Relaxed structures: HfZr2Pt2NiAl3

In HfZr2Pt2NiAl3, a fraction x of the Pt atoms was replaced by Au. Every composition used one cell of 18 atoms with 4 of these sites, and the atoms and the lattice relaxed.

HfZr2Pt2NiAl3 (Amm2), relaxed in r2SCAN+rVV10:
{"group": "Amm2", "cell": {"a": 3.538, "b": 12.167, "c": 7.054}, "sites": [["Al", "2b", 0.5, 0, 0.6402], ["Al", "4e", 0.5, 0.1216, 0.2757], ["Hf", "2a", 0, 0, 0.0004], ["Ni", "2a", 0, 0, 0.3953], ["Pt", "4e", 0.5, 0.1649, 0.8987], ["Zr", "4d", 0, 0.1992, 0.5969]]}

HfZr2Pt2NiAl3 (Amm2), relaxed in HSEsol:
{"group": "Amm2", "cell": {"a": 3.488, "b": 12.16, "c": 7.048}, "sites": [["Al", "2b", 0.5, 0, 0.6411], ["Al", "4e", 0.5, 0.1223, 0.2755], ["Hf", "2a", 0, 0, 0.9998], ["Ni", "2a", 0, 0, 0.3958], ["Pt", "4e", 0.5, 0.1654, 0.8985], ["Zr", "4d", 0, 0.1993, 0.597]]}

HfZr2Pt2NiAl3 (Amm2), relaxed in HSE06:
{"group": "Amm2", "cell": {"a": 3.514, "b": 12.235, "c": 7.092}, "sites": [["Al", "2b", 0.5, 0, 0.6412], ["Al", "4e", 0.5, 0.1224, 0.2755], ["Hf", "2a", 0, 0, 0.9998], ["Ni", "2a", 0, 0, 0.3959], ["Pt", "4e", 0.5, 0.1654, 0.8984], ["Zr", "4d", 0, 0.1993, 0.597]]}

Hf2Zr4Pt3AuNi2Al6 (Cm), unstable to distortion according to a learned potential, relaxed in PBEsol:
{"group": "Cm", "cell": {"a": 13.964, "b": 7.172, "c": 7.009, "beta": 120.09}, "sites": [["Al", "2a", 0.1278, 0, 0.6001], ["Al", "2a", 0.1284, 0.5, 0.6023], ["Al", "2a", 0.2496, 0, 0.3586], ["Al", "2a", 0.251, 0.5, 0.3636], ["Al", "2a", 0.3713, 0.5, 0.8432], ["Al", "2a", 0.3719, 0, 0.8482], ["Au", "2a", 0.4149, 0.5, 0.266], ["Hf", "4b", 0.2477, 0.2441, 0.9954], ["Ni", "4b", 0.25, 0.2487, 0.6051], ["Pt", "2a", 0.0835, 0, 0.9349], ["Pt", "2a", 0.0868, 0.5, 0.9381], ["Pt", "2a", 0.4151, 0, 0.2669], ["Zr", "4b", 0.0527, 0.2548, 0.2039], ["Zr", "4b", 0.4493, 0.2446, 0.606]]}

Hf2Zr4Pt3AuNi2Al6 (Cm), unstable to distortion according to a learned potential, relaxed in r2SCAN+rVV10:
{"group": "Cm", "cell": {"a": 13.967, "b": 7.23, "c": 7.012, "beta": 120.1}, "sites": [["Al", "2a", 0.1292, 0, 0.6009], ["Al", "2a", 0.1297, 0.5, 0.603], ["Al", "2a", 0.2496, 0, 0.3605], ["Al", "2a", 0.2509, 0.5, 0.3653], ["Al", "2a", 0.3701, 0.5, 0.841], ["Al", "2a", 0.3706, 0, 0.8459], ["Au", "2a", 0.4148, 0.5, 0.2659], ["Hf", "4b", 0.2478, 0.2441, 0.9965], ["Ni", "4b", 0.25, 0.2489, 0.6051], ["Pt", "2a", 0.0836, 0, 0.9349], ["Pt", "2a", 0.0869, 0.5, 0.9382], ["Pt", "2a", 0.415, 0, 0.2666], ["Zr", "4b", 0.052, 0.2547, 0.2027], ["Zr", "4b", 0.4499, 0.2447, 0.6059]]}

Hf2Zr4Pt3AuNi2Al6 (Cm), unstable to distortion according to a learned potential, relaxed in HSEsol:
{"group": "Cm", "cell": {"a": 13.97, "b": 7.122, "c": 7.008, "beta": 120.09}, "sites": [["Al", "2a", 0.1286, 0, 0.6005], ["Al", "2a", 0.1289, 0.5, 0.6022], ["Al", "2a", 0.2498, 0, 0.3595], ["Al", "2a", 0.2508, 0.5, 0.3645], ["Al", "2a", 0.3707, 0.5, 0.8418], ["Al", "2a", 0.3713, 0, 0.8473], ["Au", "2a", 0.4152, 0.5, 0.2665], ["Hf", "4b", 0.2478, 0.2442, 0.9969], ["Ni", "4b", 0.2501, 0.2487, 0.6046], ["Pt", "2a", 0.0834, 0, 0.9348], ["Pt", "2a", 0.0863, 0.5, 0.9378], ["Pt", "2a", 0.4153, 0, 0.2672], ["Zr", "4b", 0.0521, 0.2548, 0.2028], ["Zr", "4b", 0.4499, 0.2446, 0.606]]}

Hf2Zr4Pt3AuNi2Al6 (Cm), unstable to distortion according to a learned potential, relaxed in HSE06:
{"group": "Cm", "cell": {"a": 14.056, "b": 7.178, "c": 7.053, "beta": 120.09}, "sites": [["Al", "2a", 0.1287, 0, 0.6005], ["Al", "2a", 0.1288, 0.5, 0.6022], ["Al", "2a", 0.2498, 0, 0.3594], ["Al", "2a", 0.2508, 0.5, 0.3646], ["Al", "2a", 0.3707, 0.5, 0.8416], ["Al", "2a", 0.3713, 0, 0.8473], ["Au", "2a", 0.4152, 0.5, 0.2667], ["Hf", "4b", 0.2478, 0.244, 0.9968], ["Ni", "4b", 0.2501, 0.2487, 0.6045], ["Pt", "2a", 0.0834, 0, 0.9348], ["Pt", "2a", 0.0862, 0.5, 0.9379], ["Pt", "2a", 0.4154, 0, 0.2672], ["Zr", "4b", 0.0521, 0.2549, 0.2029], ["Zr", "4b", 0.4499, 0.2444, 0.6061]]}

HfZr2PtAuNiAl3 (Imm2), relaxed in PBEsol:
{"group": "Imm2", "cell": {"a": 7.788, "b": 11.606, "c": 6.769}, "sites": [["Al", "2a", 0, 0, 0.8815], ["Al", "2b", 0, 0.5, 0.3864], ["Al", "4d", 0, 0.1194, 0.5295], ["Al", "4d", 0, 0.3794, 0.0284], ["Au", "4d", 0, 0.1617, 0.1493], ["Hf", "4c", 0.2379, 0.5, 0.7463], ["Ni", "4c", 0.2488, 0.5, 0.1439], ["Pt", "4d", 0, 0.3331, 0.6482], ["Zr", "8e", 0.2495, 0.2982, 0.3496]]}

HfZr2PtAuNiAl3 (Imm2), relaxed in r2SCAN+rVV10:
{"group": "Imm2", "cell": {"a": 7.857, "b": 11.602, "c": 6.767}, "sites": [["Al", "2a", 0, 0, 0.8806], ["Al", "2b", 0, 0.5, 0.3855], ["Al", "4d", 0, 0.1188, 0.5301], ["Al", "4d", 0, 0.3804, 0.0285], ["Au", "4d", 0, 0.1618, 0.1492], ["Hf", "4c", 0.2384, 0.5, 0.7454], ["Ni", "4c", 0.2489, 0.5, 0.1436], ["Pt", "4d", 0, 0.3332, 0.6482], ["Zr", "8e", 0.2495, 0.2977, 0.3503]]}

HfZr2PtAuNiAl3 (Imm2), relaxed in HSEsol:
{"group": "Imm2", "cell": {"a": 7.834, "b": 11.545, "c": 6.726}, "sites": [["Al", "2a", 0, 0, 0.8816], ["Al", "2b", 0, 0.5, 0.3866], ["Al", "4d", 0, 0.1193, 0.5298], ["Al", "4d", 0, 0.3797, 0.028], ["Au", "4d", 0, 0.1622, 0.1489], ["Hf", "4c", 0.2382, 0.5, 0.7432], ["Ni", "4c", 0.2487, 0.5, 0.1444], ["Pt", "4d", 0, 0.3327, 0.6478], ["Zr", "8e", 0.2495, 0.2968, 0.3513]]}

HfZr2PtAuNiAl3 (Imm2), relaxed in HSE06:
{"group": "Imm2", "cell": {"a": 7.906, "b": 11.612, "c": 6.764}, "sites": [["Al", "2a", 0, 0, 0.6134], ["Al", "2b", 0, 0.5, 0.1186], ["Al", "4d", 0, 0.1203, 0.9721], ["Al", "4d", 0, 0.3806, 0.47], ["Au", "4d", 0, 0.3378, 0.8511], ["Hf", "4c", 0.2379, 0, 0.2573], ["Ni", "4c", 0.2487, 0, 0.8554], ["Pt", "4d", 0, 0.1673, 0.3522], ["Zr", "8e", 0.2494, 0.2034, 0.6486]]}

Hf2Zr4PtAu3Ni2Al6 (Cm), relaxed in PBEsol:
{"group": "Cm", "cell": {"a": 13.389, "b": 7.892, "c": 6.749, "beta": 120.23}, "sites": [["Al", "2a", 0.1301, 0.5, 0.1592], ["Al", "2a", 0.1302, 0, 0.1606], ["Al", "2a", 0.2498, 0, 0.6349], ["Al", "2a", 0.2509, 0.5, 0.6335], ["Al", "2a", 0.3686, 0.5, 0.398], ["Al", "2a", 0.37, 0, 0.3974], ["Au", "2a", 0.0824, 0, 0.7309], ["Au", "2a", 0.088, 0.5, 0.737], ["Au", "2a", 0.4144, 0.5, 0.0634], ["Hf", "4b", 0.2524, 0.244, 0.9999], ["Ni", "4b", 0.25, 0.2494, 0.3936], ["Pt", "2a", 0.4146, 0, 0.063], ["Zr", "4b", 0.0478, 0.2541, 0.3941], ["Zr", "4b", 0.4503, 0.2453, 0.8022]]}

Hf2Zr4PtAu3Ni2Al6 (Cm), relaxed in r2SCAN+rVV10:
{"group": "Cm", "cell": {"a": 13.402, "b": 7.942, "c": 6.757, "beta": 120.24}, "sites": [["Al", "2a", 0.1309, 0, 0.6036], ["Al", "2a", 0.1322, 0.5, 0.6025], ["Al", "2a", 0.2491, 0.5, 0.3674], ["Al", "2a", 0.2499, 0, 0.3657], ["Al", "2a", 0.369, 0, 0.838], ["Al", "2a", 0.3693, 0.5, 0.8397], ["Au", "2a", 0.0856, 0.5, 0.9366], ["Au", "2a", 0.412, 0.5, 0.263], ["Au", "2a", 0.4174, 0, 0.2689], ["Hf", "4b", 0.2477, 0.2442, 0.0007], ["Ni", "4b", 0.2499, 0.2495, 0.6067], ["Pt", "2a", 0.0855, 0, 0.937], ["Zr", "4b", 0.0493, 0.2455, 0.1971], ["Zr", "4b", 0.4525, 0.2539, 0.6056]]}

Hf2Zr4PtAu3Ni2Al6 (Cm), relaxed in HSEsol:
{"group": "Cm", "cell": {"a": 13.338, "b": 7.912, "c": 6.723, "beta": 120.24}, "sites": [["Al", "2a", 0.13, 0.5, 0.1594], ["Al", "2a", 0.1305, 0, 0.1613], ["Al", "2a", 0.2502, 0, 0.6353], ["Al", "2a", 0.251, 0.5, 0.6335], ["Al", "2a", 0.3681, 0.5, 0.3975], ["Al", "2a", 0.3697, 0, 0.3965], ["Au", "2a", 0.0821, 0, 0.7306], ["Au", "2a", 0.0876, 0.5, 0.7364], ["Au", "2a", 0.4148, 0.5, 0.0638], ["Hf", "4b", 0.2524, 0.2441, 0.9977], ["Ni", "4b", 0.2501, 0.2494, 0.3939], ["Pt", "2a", 0.4148, 0, 0.0633], ["Zr", "4b", 0.0469, 0.254, 0.3941], ["Zr", "4b", 0.4513, 0.2453, 0.8041]]}

Hf2Zr4PtAu3Ni2Al6 (Cm), relaxed in HSE06:
{"group": "Cm", "cell": {"a": 13.421, "b": 7.978, "c": 6.764, "beta": 120.23}, "sites": [["Al", "2a", 0.1303, 0, 0.6038], ["Al", "2a", 0.132, 0.5, 0.6026], ["Al", "2a", 0.249, 0.5, 0.3666], ["Al", "2a", 0.2497, 0, 0.3646], ["Al", "2a", 0.3694, 0, 0.8384], ["Al", "2a", 0.3701, 0.5, 0.8405], ["Au", "2a", 0.0851, 0.5, 0.9362], ["Au", "2a", 0.4124, 0.5, 0.2637], ["Au", "2a", 0.4181, 0, 0.2695], ["Hf", "4b", 0.2475, 0.244, 0.0024], ["Ni", "4b", 0.2499, 0.2494, 0.6059], ["Pt", "2a", 0.0851, 0, 0.9368], ["Zr", "4b", 0.0487, 0.2452, 0.1956], ["Zr", "4b", 0.4533, 0.2541, 0.6061]]}

HfZr2Au2NiAl3 (Amm2), relaxed in r2SCAN:
{"group": "Amm2", "cell": {"a": 4.036, "b": 11.574, "c": 6.752}, "sites": [["Al", "2b", 0.5, 0, 0.6328], ["Al", "4e", 0.5, 0.1188, 0.2796], ["Au", "4e", 0.5, 0.1646, 0.8989], ["Hf", "2a", 0, 0, 0.9997], ["Ni", "2a", 0, 0, 0.3931], ["Zr", "4d", 0, 0.2003, 0.5981]]}

HfZr2Au2NiAl3 (Amm2), relaxed in PBEsol:
{"group": "Amm2", "cell": {"a": 3.999, "b": 11.533, "c": 6.727}, "sites": [["Al", "2b", 0.5, 0, 0.6337], ["Al", "4e", 0.5, 0.1195, 0.2793], ["Au", "4e", 0.5, 0.1647, 0.8989], ["Hf", "2a", 0, 0, 0.9995], ["Ni", "2a", 0, 0, 0.3933], ["Zr", "4d", 0, 0.2003, 0.5979]]}

HfZr2Au2NiAl3 (Amm2), relaxed in r2SCAN+rVV10:
{"group": "Amm2", "cell": {"a": 4.022, "b": 11.546, "c": 6.736}, "sites": [["Al", "2b", 0.5, 0, 0.6329], ["Al", "4e", 0.5, 0.1188, 0.2796], ["Au", "4e", 0.5, 0.1646, 0.8989], ["Hf", "2a", 0, 0, 0.9992], ["Ni", "2a", 0, 0, 0.393], ["Zr", "4d", 0, 0.2005, 0.5983]]}

HfZr2Au2NiAl3 (Amm2), relaxed in HSEsol:
{"group": "Amm2", "cell": {"a": 4.017, "b": 11.48, "c": 6.692}, "sites": [["Al", "2b", 0.5, 0, 0.634], ["Al", "4e", 0.5, 0.1194, 0.2792], ["Au", "4e", 0.5, 0.165, 0.8988], ["Hf", "2a", 0, 0, 0.9983], ["Ni", "2a", 0, 0, 0.3938], ["Zr", "4d", 0, 0.2008, 0.5982]]}

HfZr2Au2NiAl3 (Amm2), relaxed in HSE06:
{"group": "Amm2", "cell": {"a": 4.048, "b": 11.556, "c": 6.736}, "sites": [["Al", "2b", 0.5, 0, 0.6339], ["Al", "4e", 0.5, 0.1194, 0.2793], ["Au", "4e", 0.5, 0.1651, 0.8988], ["Hf", "2a", 0, 0, 0.9982], ["Ni", "2a", 0, 0, 0.3938], ["Zr", "4d", 0, 0.2008, 0.5983]]}
